Relaxed structures: Rh2AgSn2

Films of Rh2AgSn2 were cut with (100) or (101) faces. Each has the bulk's composition, and bare surfaces. Indices refer to the conventional cell of the ordered crystal (P4/mbm). The in-plane lattice was held at the bulk's, and all atoms relaxed.

Rh2AgSn2 (P4/mbm), relaxed in PBEsol:
{"group": "P4/mbm", "cell": {"a": 7.502, "c": 3.075}, "sites": [["Ag", "2a", 0, 0, 0], ["Rh", "4g", 0.1392, 0.6392, 0], ["Sn", "4h", 0.1587, 0.3413, 0.5]]}

Rh2AgSn2 (P4/mbm), relaxed in r2SCAN+D3(BJ)-ATM:
{"group": "P4/mbm", "cell": {"a": 7.543, "c": 3.07}, "sites": [["Ag", "2a", 0, 0, 0], ["Rh", "4g", 0.14, 0.64, 0], ["Sn", "4h", 0.1574, 0.3426, 0.5]]}

The (100) surface of Rh2AgSn2 (P4/mbm), 11.3 Å film, relaxed in r2SCAN:
15
Lattice="7.5708 0 0 0 3.0774 0 0 0 22.8918" pbc="T T F"
Sn 1.43 1.539 6.525
Rh 6.745 0 6.643
Ag 3.88 0 7.408
Sn 6.307 1.539 8.736
Rh 1.036 0 8.8
Sn 2.602 1.539 10.262
Rh 4.849 0 10.372
Ag 0 0 11.446
Rh 2.722 0 12.519
Sn 4.969 1.539 12.629
Rh 6.534 0 14.091
Sn 1.264 1.539 14.156
Ag 3.691 0 15.484
Rh 0.826 0 16.249
Sn 6.141 1.539 16.367

The (100) surface of Rh2AgSn2 (P4/mbm), 11.3 Å film, relaxed in PBEsol:
15
Lattice="7.5025 0 0 0 3.0752 0 0 0 22.8918" pbc="T T F"
Sn 1.418 1.538 6.552
Rh 6.661 0 6.678
Ag 3.812 0 7.526
Rh 1.012 0 8.812
Sn 6.235 1.538 8.763
Sn 2.562 1.538 10.262
Rh 4.8 0 10.389
Ag 0 0 11.446
Rh 2.703 0 12.502
Sn 4.941 1.538 12.63
Rh 6.491 0 14.08
Sn 1.268 1.538 14.128
Ag 3.69 0 15.366
Rh 0.841 0 16.214
Sn 6.085 1.538 16.339

The (101) surface of Rh2AgSn2 (P4/mbm), 11.4 Å film, relaxed in r2SCAN:
40
Lattice="7.5708 0 0 0 8.1723 0 0 0 23.8508" pbc="T T F"
Sn 2.552 6.296 6.512
Rh 6.474 2.502 6.894
Ag 3.859 3.512 7.084
Sn 4.9 0.511 7.272
Rh 1.131 4.318 7.499
Sn 1.254 1.727 7.741
Rh 4.802 6.11 8.037
Ag 7.554 7.012 8.068
Sn 6.429 4.227 8.771
Rh 2.697 7.981 8.753
Rh 6.523 1.332 9.416
Sn 2.601 5.326 9.385
Ag 3.795 2.315 9.771
Rh 1.07 3.297 10.208
Sn 4.954 7.551 10.223
Sn 1.177 0.623 10.716
Rh 4.847 4.86 10.866
Ag 7.566 5.832 11.233
Sn 6.377 2.857 11.612
Rh 2.715 6.803 11.634
Rh 6.501 0.183 12.217
Sn 2.592 4.13 12.238
Ag 3.781 1.155 12.617
Rh 1.062 2.127 12.985
Sn 4.963 6.363 13.135
Rh 4.855 3.69 13.643
Sn 1.169 7.608 13.628
Ag 0.01 4.672 14.08
Rh 2.738 5.655 14.435
Sn 6.387 1.661 14.465
Sn 2.644 2.759 15.08
Rh 6.482 7.178 15.098
Rh 1.017 0.877 15.814
Ag 3.769 8.147 15.783
Sn 5.039 5.26 16.11
Rh 4.916 2.669 16.352
Sn 1.114 6.475 16.579
Ag 0.074 3.475 16.766
Rh 2.689 4.484 16.957
Sn 6.337 0.69 17.339

The (101) surface of Rh2AgSn2 (P4/mbm), 11.4 Å film, relaxed in PBEsol:
40
Lattice="7.5025 0 0 0 8.1082 0 0 0 23.8508" pbc="T T F"
Sn 2.509 6.282 6.506
Rh 6.416 2.55 6.911
Ag 3.808 3.496 7.157
Sn 4.852 0.56 7.28
Rh 1.104 4.305 7.496
Sn 1.257 1.722 7.73
Rh 4.766 6.092 8.024
Ag 7.497 6.965 8.151
Sn 6.37 4.227 8.814
Rh 2.682 7.925 8.765
Rh 6.472 1.339 9.412
Sn 2.579 5.283 9.377
Ag 3.761 2.296 9.811
Rh 1.056 3.27 10.207
Sn 4.923 7.502 10.225
Sn 1.175 0.612 10.714
Rh 4.796 4.834 10.877
Ag -0.001 5.789 11.239
Sn 6.304 2.836 11.62
Rh 2.698 6.746 11.635
Rh 6.449 0.186 12.216
Sn 2.553 4.096 12.23
Ag 3.751 1.143 12.612
Rh 1.045 2.098 12.974
Sn 4.926 6.32 13.137
Rh 4.807 3.662 13.644
Sn 1.172 7.538 13.625
Ag 0.01 4.636 14.04
Rh 2.721 5.593 14.439
Sn 6.331 1.649 14.474
Sn 2.619 2.705 15.037
Rh 6.433 7.115 15.086
Ag 3.746 8.075 15.699
Rh 1.014 0.839 15.827
Sn 5.008 5.21 16.12
Rh 4.855 2.626 16.355
Sn 1.101 6.372 16.57
Ag 0.057 3.436 16.694
Rh 2.665 4.382 16.94
Sn 6.26 0.65 17.344

The (101) surface of Rh2AgSn2 (P4/mbm), 11.4 Å film, relaxed in r2SCAN+D3(BJ)-ATM:
40
Lattice="7.5427 0 0 0 8.1434 0 0 0 23.8508" pbc="T T F"
Sn 2.539 6.285 6.516
Rh 6.452 2.501 6.894
Ag 3.834 3.484 7.115
Sn 4.884 0.512 7.276
Rh 1.119 4.311 7.504
Sn 1.255 1.723 7.742
Rh 4.787 6.085 8.04
Ag 7.527 6.987 8.104
Sn 6.401 4.204 8.787
Rh 2.69 7.955 8.76
Rh 6.5 1.33 9.417
Sn 2.591 5.309 9.389
Ag 3.781 2.301 9.803
Rh 1.066 3.285 10.21
Sn 4.938 7.523 10.225
Sn 1.176 0.621 10.718
Rh 4.829 4.843 10.871
Ag 7.54 5.817 11.223
Sn 6.352 2.845 11.616
Rh 2.707 6.78 11.638
Rh 6.479 0.182 12.213
Sn 2.581 4.117 12.235
Ag 3.769 1.145 12.627
Rh 1.058 2.119 12.98
Sn 4.947 6.34 13.133
Rh 4.837 3.677 13.641
Sn 1.167 7.582 13.626
Ag 0.01 4.661 14.048
Rh 2.728 5.632 14.433
Sn 6.362 1.653 14.462
Sn 2.63 2.758 15.064
Rh 6.462 7.151 15.091
Ag 3.756 8.118 15.747
Rh 1.016 0.876 15.811
Sn 5.026 5.239 16.109
Rh 4.891 2.651 16.346
Sn 1.113 6.45 16.575
Ag 0.063 3.478 16.736
Rh 2.68 4.46 16.957
Sn 6.311 0.677 17.335
